Relaxed structures: MgGeN2

In MgGeN2, every Ge atom was replaced by Si or Sn. Each began in the structure of MgGeN2, and the atoms and the lattice relaxed within its symmetry.

MgSiN2 (P3m1), held on the lattice of MgGeN2, relaxed in PBE (Quantum ESPRESSO):
{"group": "P3m1", "cell": {"a": 3.244, "c": 5.409}, "sites": [["Mg", "1a", 0, 0, 0.4815], ["N", "1a", 0, 0, 0.9065], ["N", "1c", "2/3", "1/3", 0.3402], ["Si", "1c", "2/3", "1/3", 0.0318]]}
